Tetragonal Ba4Zr3SnO12 from first principles

Ba4Zr3SnO12 was derived from Ba4Zr3TiO12 (P4/mmm) by replacing Ti by Sn.

We optimised the atoms and lattice with plane-wave r2SCAN in our DFT code, keeping the symmetry. We then ran the hybrid PBE0 (our DFT code) on the result. For comparison we relaxed it with PBEsol (our DFT code).

Computing times, on virtual CPUs of a shared Intel Xeon (Granite Rapids) server
Method | k-points | One run
r2SCAN (our DFT code) | 5×5×2 | 46 s on 1 CPU
r2SCAN (VASP) | 5×5×2 | not given
PBEsol (our DFT code) | 5×5×2 | 37 s on 1 CPU
revTPSS (VASP) | 5×5×2 | not given
PBE0 (our DFT code) | 3×3×1 | 1.7 min on 1 CPU
One run is the wall time to compute the 20-atom cell from scratch, at fixed geometry with those k-points, plus any analysis of its bands, orbitals and charges, which differs between methods.

The PBE0 k-mesh misses a band edge, which was reached by a step of 0.21 eV along the r2SCAN bands.

Band gap (eV): r2SCAN gives 3.46, PBE0 gives 5.13, PBEsol gives 2.85
Formation energy (eV/atom): r2SCAN gives −3.320, PBEsol gives −3.118
Volume per atom (Å³): r2SCAN gives 14.68, PBEsol gives 14.46
Bulk modulus (GPa): PBEsol gives 160

In r2SCAN the gap is indirect; the valence edge is mainly O p; the conduction edge is mainly Sn s and O p.

The measured band gap is 4.5 eV (Alammar et al., 2024; on samples of about this composition whose sites are disordered), while PBE0 gives 5.13 eV.

At 0 K, PBEsol finds no imaginary vibration at the zone centre, though the machine-learned potential MACE-MPA-0 finds it unstable, with imaginary vibration in a supercell of 80 atoms (down to 48i cm⁻¹).

data_Ba4Zr3SnO12
_symmetry_space_group_name_H-M 'P4/mmm'
_symmetry_Int_Tables_number 123
_cell_length_a 4.194
_cell_length_b 4.194
_cell_length_c 16.701
_cell_angle_alpha 90
_cell_angle_beta 90
_cell_angle_gamma 90
loop_
_atom_site_label
_atom_site_fract_x
_atom_site_fract_y
_atom_site_fract_z
O1 0 0.5 0
O2 0 0.5 0.2488
O3 0 0.5 0.5
O4 0.5 0.5 0.1223
O5 0.5 0.5 0.3739
Sn1 0.5 0.5 0
Zr1 0.5 0.5 0.2483
Zr2 0.5 0.5 0.5
Ba1 0 0 0.1219
Ba2 0 0 0.3739